Monoclinic PbCrF4 from first principles

PbCrF4 was modelled from PbCuF4 (C2/m) by replacing Cu by Cr.

How was it computed?
The geometry is from r2SCAN (VASP, 520 eV cutoff) under symmetry constraints. Single-point runs followed with the hybrid HSE06 (VASP). Values from PBEsol (VASP) follow a separate relaxation.

Computing times, on virtual CPUs of a shared Intel Xeon server
Method | k-points | One run
r2SCAN (VASP) | 7×7×5 | not given
PBEsol (VASP) | 7×7×5 | not given
LAK (VASP) | 7×7×5 | not given
DD-r2SCANH (VASP) | 4×4×3 | not given
HSE06 (VASP) | 4×4×3 | not given
PBEsol+DMFT (w2dynamics) | 8×8×6 | 6.3 min on 8 CPUs
One run is the wall time to compute the 6-atom cell from scratch, at fixed geometry with those k-points, plus any analysis of its bands, orbitals and charges, which differs between methods. One run of DD-r2SCANH (VASP) leaves out the run for its permittivity. Semilocal runs correct the energies, forces and stresses of HSE06 (VASP) for a coarse k-mesh, and a single run's time leaves them out. DMFT's k-points and times are for primitive cells, which can have fewer atoms, and one run covers its bands and all the iterations of its loop.

A machine-learned potential finds that this structure, once disturbed, distorts and gains at least 7 meV per atom. Spin-orbit coupling is left out of the properties listed below, though the crystal holds Pb. The HSE06 k-mesh is coarse, which can put its gap about 0.05 eV off. The spins were started parallel, and another order may lie lower.

Where are the atoms?
The crystal is monoclinic (C2/m). Its primitive cell in POSCAR format:
PbCrF4
1.0
2.9782 -2.9065 0.0574
2.9782 2.9065 0.0574
-1.2036 0 5.3665
F Cr Pb
4 1 1
Direct
0.8993 0.4398 0.7297
0.1007 0.5602 0.2703
0.5602 0.1007 0.2703
0.4398 0.8993 0.7297
0.5 0.5 0.5
0 0 0

What does the calculation predict?
Band gap (eV): r2SCAN gives 2.02, HSE06 gives 3.57, PBEsol gives 1.23
Formation energy (eV/atom): r2SCAN gives −2.635, PBEsol gives −2.246
Spin moment per atom (μB): r2SCAN gives 0.67, HSE06 gives 0.67, PBEsol gives 0.67
Volume per atom (Å³): r2SCAN gives 15.55, PBEsol gives 15.51

In r2SCAN the valence edge is mainly Cr d. The hybrid DD-r2SCANH in the program VASP disagrees on the band gap, giving 5.28 eV. The Bethe-Salpeter method HSE06+BSE in the program VASP has no result, as its attraction between an electron and a hole came out nearly as large as the gap, or larger. Dynamical mean-field theory (PBEsol+DMFT in w2dynamics; U = 5.7 eV and J = 0.7 eV on Cr d; a static U of 12 eV on F p) describes the paramagnet at 600 K. Such results depend on U and J, and a gap is typically 0.6 eV off. The paramagnet is an insulator, whose states are 93% Cr d just below the gap and 74% just above. It has a gap of about 3.7 eV and unscreened d moments of up to 3.9 μB.

What is known of its stability?
At 0 K, PBEsol finds no imaginary vibration at the zone centre, though the machine-learned potential SevenNet-0 finds it unstable, with imaginary vibration in a supercell of 48 atoms (down to 60i cm⁻¹).